Relaxed structures: BN

Films of BN with (110) faces were cut to different thicknesses. Each has the bulk's composition, and bare surfaces. The in-plane lattice was held at the bulk's, and all atoms relaxed.

The (110) surface of BN (F-43m), 5.1 Å film, relaxed in PBEsol (Quantum ESPRESSO):
8
Lattice="3.6072 0 0 0 2.5507 0 0 0 16.8231" pbc="T T F"
N 0.99 0 6.51
B 1.655 1.275 6.729
B 0.009 0 7.682
N 2.757 1.275 7.73
N 0.954 0 9.093
B 1.812 1.275 9.141
B 3.458 0 10.094
N 2.793 1.275 10.313

The (110) surface of BN (F-43m), 7.6 Å film, relaxed in PBEsol (Quantum ESPRESSO):
12
Lattice="3.6072 0 0 0 2.5507 0 0 0 19.3719" pbc="T T F"
N 0.976 0 6.503
B 1.641 1.275 6.715
B 0.012 0 7.718
N 2.745 1.275 7.742
N 0.922 0 9.052
B 1.82 1.275 9.063
B 0.017 0 10.309
N 2.725 1.275 10.32
N 0.941 0 11.629
B 1.816 1.275 11.654
B 3.445 0 12.657
N 2.78 1.275 12.869

The (110) surface of BN (F-43m), 10.2 Å film, relaxed in PBEsol (Quantum ESPRESSO):
16
Lattice="3.6072 0 0 0 2.5507 0 0 0 21.9207" pbc="T T F"
N 0.971 0 6.501
B 1.635 1.275 6.713
B 0.008 0 7.718
N 2.739 1.275 7.742
N 0.915 0 9.049
B 1.814 1.275 9.059
B 0.017 0 10.319
N 2.723 1.275 10.32
N 0.919 0 11.601
B 1.821 1.275 11.601
B 0.01 0 12.862
N 2.718 1.275 12.872
N 0.935 0 14.178
B 1.811 1.275 14.202
B 3.439 0 15.207
N 2.774 1.275 15.42

The (110) surface of BN (F-43m), 12.7 Å film, relaxed in PBEsol (Quantum ESPRESSO):
20
Lattice="3.6072 0 0 0 2.5507 0 0 0 24.4694" pbc="T T F"
N 0.967 0 6.5
B 1.632 1.275 6.712
B 0.004 0 7.717
N 2.736 1.275 7.741
N 0.911 0 9.048
B 1.81 1.275 9.058
B 0.015 0 10.319
N 2.72 1.275 10.319
N 0.915 0 11.598
B 1.816 1.275 11.597
B 0.013 0 12.872
N 2.719 1.275 12.871
N 0.916 0 14.15
B 1.818 1.275 14.151
B 0.007 0 15.412
N 2.715 1.275 15.422
N 0.932 0 16.728
B 1.808 1.275 16.752
B 3.436 0 17.757
N 2.771 1.275 17.97
